Sc2InBN4 (Cmmm)

This crystal was derived from Sc2InAlN4 (Cmmm; itself made from ScN by substitution) by replacing Al by B.

We optimised the atoms and lattice with plane-wave PBE in VASP, keeping the symmetry. We then ran the hybrid HSE06 (VASP) on the result. For comparison we relaxed it with the machine-learned potential PET-OMat-S.

Computing times, on virtual CPUs of a shared server
Method | k-points | One run
PBE (VASP) | 5×5×8 | 70 s on 1 CPU
HSE06 (VASP) | 3×3×5 | 4.7 min on 4 CPUs
PET-OMat-S | n/a | under 1 s on 1 CPU
One run is the wall time to compute the 8-atom cell from scratch, at fixed geometry with those k-points, plus any analysis of its bands, orbitals and charges, which differs between methods.

A machine-learned potential finds that this structure, once disturbed, distorts and gains at least 407 meV per atom. The HSE06 k-mesh misses a band edge, which was reached by a step of 0.27 eV along the PBE bands.

The crystal is orthorhombic (Cmmm). Its primitive cell in fractional coordinates:
a, b, c = 5.705, 5.705, 2.917 Å; α, β, γ = 90°, 90°, 113.17°
N 0.229 0.771 0
N 0.771 0.229 0
N 0.3204 0.3204 0.5
N 0.6796 0.6796 0.5
B 0.5 0.5 0
Sc 0 0.5 0.5
Sc 0.5 0 0.5
In 0 0 0

Sc has 6 N at 2.15 to 2.42 Å; In has 6 N at 2.18 to 2.49 Å; B has 4 N at 1.84 Å.

At 0 K, PBE finds it unstable, with imaginary vibration at the zone centre (down to 631i cm⁻¹).

Property | Method and value
Band gap (eV) | PBE gives 0.00, HSE06 gives 0.57
Formation energy (eV/atom) | PBE gives −0.423, PET-OMat-S gives −0.486
Volume per atom (Å³) | PBE gives 10.91, PET-OMat-S gives 10.88
Highest TO phonon at Γ (cm⁻¹) | PBE gives 682, PET-OMat-S gives 680

It has no band gap in PBE. Local-orbital PBE in the program SIESTA disagrees on the formation energy, giving −0.630 eV/atom.